La3NiSnO8 (Cmcm)

The starting structure is that of La3PbVO8 (Cmcm), with V replaced by Ni, and Pb replaced by Sn.

VASP relaxed the atoms and the lattice in PBE+U, with PBE PAW potentials (O, Ni_pv, Sn_d, La), a 520 eV cutoff, Gaussian smearing of 0.05 eV, U = 6.2 eV on Ni d and 4×4×3 k-points along the computed cell's own vectors. r2SCAN was run once at that geometry, with no U, from the same starting spins. The spins are collinear and spin–orbit coupling is left out, so no moment has an orbital part. An atom's moment is the part within a sphere round it, so the atoms' moments needn't add up to the cell's. In a test, such moments on V to Ni lay typically 0.2 to 0.4 μB from measured ordered moments. In a test, a search of spin orders like the one below ended with antiparallel spins for three in four known antiferromagnets, and with parallel ones for seven in eight ferromagnets.

Computing times, on virtual CPUs of a shared server
Method | k-points | Work | Runs | Total CPU time
PBE+U (VASP) | 4×4×3 | 1 cell of 26 atoms, relaxed | 8 | 33 h
r2SCAN (VASP) | 4×4×3 | 1 cell of 26 atoms, fixed geometry | 1 | 7.5 h
A total includes any relaxation, mostly from another method's geometry, and further runs for band edges, spin states, other properties or references, whose cells and meshes can differ.

The PBE+U formation energy is against the pure elements, each relaxed by the same method but with no U on Ni. It includes the fitted corrections of Wang et al. (2021) that the Materials Project uses: −0.687 eV for each O and −2.541 eV for each Ni. In a test on known compounds, such values lay typically 0.05 eV per atom from measured enthalpies, and over 0.18 in one case of ten. It doesn't show whether the crystal is stable against other compounds.

The crystal is orthorhombic (Cmcm). Its 26-atom cell in fractional coordinates:
a, b, c = 8.89, 8.89, 7.786 Å; α, β, γ = 90°, 90°, 140.18°
O 0.7376 0.2624 0.9855
O 0.2624 0.7376 0.4855
O 0.2624 0.7376 0.0145
O 0.7376 0.2624 0.5145
O 0.2506 0.2506 0
O 0.7494 0.7494 0.5
O 0.7494 0.7494 0
O 0.2506 0.2506 0.5
O 0.8765 0.6055 0.25
O 0.1235 0.3945 0.75
O 0.6055 0.8765 0.75
O 0.3945 0.1235 0.25
O 0.3748 0.0393 0.75
O 0.6252 0.9607 0.25
O 0.0393 0.3748 0.25
O 0.9607 0.6252 0.75
Ni 0.7067 0.2933 0.75
Ni 0.2933 0.7067 0.25
Sn 0.7237 0.2763 0.25
Sn 0.2763 0.7237 0.75
La 0.5165 0.4835 0.25
La 0.4835 0.5165 0.75
La 0.1141 0.8859 0.0082
La 0.8859 0.1141 0.5082
La 0.8859 0.1141 0.9918
La 0.1141 0.8859 0.4918

Spin moments in μB, in the same order of atoms:
PBE+U: −0.16 −0.16 −0.16 −0.16 −0.01 −0.01 −0.01 −0.01 0.00 0.00 0.00 0.00 −0.07 −0.07 −0.07 −0.07 1.50 1.50 0.01 0.01 0.00 0.00 0.00 0.00 0.00 0.00
r2SCAN: 0.00 0.00 0.00 0.00 0.00 0.00 0.00 0.00 0.00 0.00 0.00 0.00 0.03 0.03 0.03 0.03 0.90 0.90 0.00 0.00 0.00 0.00 0.00 0.00 0.00 0.00

Property | Method and value
Net spin moment of the 26-atom cell | PBE+U gives 2.00 μB, r2SCAN gives 2.00 μB
Formation energy | PBE+U gives −2.847 eV/atom
Volume | PBE+U gives 15.16 Å³ per atom

In PBE+U the state given has parallel spins, and a gap at the computed k-points. Its spins started with sizes of 3 μB on Ni. The crystal was first relaxed from a start with parallel spins, and one other pattern of signs was then tried at that geometry. The first state is the one given. The other had antiparallel spins that cancel, and lay 21 meV per atom of Ni above it. An order that wasn't tried may lie lower. The relaxation kept the symmetry of the atoms and their starting spins. Any distortions of under 0.02 Å were then averaged out. r2SCAN reached another spin state than PBE+U did.